Relaxed structures: CrFeRh2

The Cr and Fe atoms of CrFeRh2 were arranged in different patterns on the sites that they share. All patterns used one cell of 16 atoms with 8 of these sites, and the atoms and the lattice relaxed.

CrFeRh2 (Pmmm), spin-polarized, relaxed in PBEsol (GPAW) (doubtful):
{"group": "Pmmm", "cell": {"a": 2.641, "b": 3.59, "c": 5.311}, "sites": [["Cr", "1a", 0, 0, 0], ["Fe", "1c", 0, 0, 0.5], ["Rh", "2t", 0.5, 0.5, 0.2483]]}
